Computed properties of Lu2Cu2O5 (C2/m)

Lu2Cu2O5 was derived from La2Cu2O5 (C2/m) by replacing La by Lu.

How was it computed?
r2SCAN: meta-GGA DFT (VASP), gave the structure
HSE06: hybrid DFT (VASP), at the r2SCAN geometry
PBEsol: plane-wave DFT (GPAW), relaxed for itself

Computing times, on virtual CPUs of a shared Intel Xeon server
Method | k-points | One run
r2SCAN (VASP) | 9×9×7 | not given
r2SCAN (GPAW) | 9×9×7 | 19 min on 8 CPUs
PBEsol (GPAW) | 9×9×7 | 6 min on 8 CPUs
HSE06 (VASP) | 8×8×6 | not given
PBEsol+DMFT (w2dynamics) | 10×8×10 | not given
One run is the wall time to compute the 9-atom cell from scratch, at fixed geometry with those k-points, plus any analysis of its bands, orbitals and charges, which differs between methods. HSE06 (VASP) takes its exact exchange from every second k-point along each axis. DMFT's k-points and times are for primitive cells, which can have fewer atoms, and one run covers its bands and all the iterations of its loop.

A machine-learned potential finds that this structure, once disturbed, distorts and gains at least 18 meV per atom. HSE06 tends to make a metal's bands too wide and its moments too large, so a GGA is often nearer to measurement. The density of states is a broadened average over interpolated bands, and can be 20% or more from the value at the Fermi level itself.

Where are the atoms?
The crystal is monoclinic (C2/m). Its primitive cell in JSON:
{"lattice_angstrom": [[6.2372, -1.9377, -0.2707], [6.2372, 1.9377, -0.2707], [-1.8465, 0.0, 4.4326]], "species": ["O", "O", "O", "O", "O", "Cu", "Cu", "Lu", "Lu"], "fractional": [[0.0, 0.0, 0.0], [0.1914, 0.1914, 0.5735], [0.8086, 0.8086, 0.4265], [0.409, 0.409, 0.1925], [0.591, 0.591, 0.8075], [0.1045, 0.1045, 0.8109], [0.8955, 0.8955, 0.1891], [0.3812, 0.3812, 0.663], [0.6188, 0.6188, 0.337]]}

What does the calculation predict?
Formation energy (eV/atom): r2SCAN gives −2.398, PBEsol gives −2.156
Volume per atom (Å³): r2SCAN gives 11.69, PBEsol gives 11.55
Density of states within 0.4 eV of E_F (states/eV per atom): r2SCAN gives 0.23, HSE06 gives 0.17, PBEsol gives 0.24

It has no band gap in r2SCAN, and the states at the Fermi level are mainly Cu d and O p. It has none in HSE06 either. Dynamical mean-field theory (PBEsol+DMFT in w2dynamics; U = 9.4 eV and J = 0.98 eV on Cu d; a static U of 8 eV on O p; no 4f states) describes the paramagnet at 600 K. Such results depend on U and J, and a gap is typically 0.6 eV off. The paramagnet is an insulator, whose states are 59% Cu d just below the gap and 70% just above. It has a gap of about 0.4 eV and unscreened d moments of up to 0.7 μB.

What is known of its stability?
At 0 K, the machine-learned potential MACE-MPA-0 finds it unstable, with imaginary vibration in a supercell of 72 atoms (down to 112i cm⁻¹).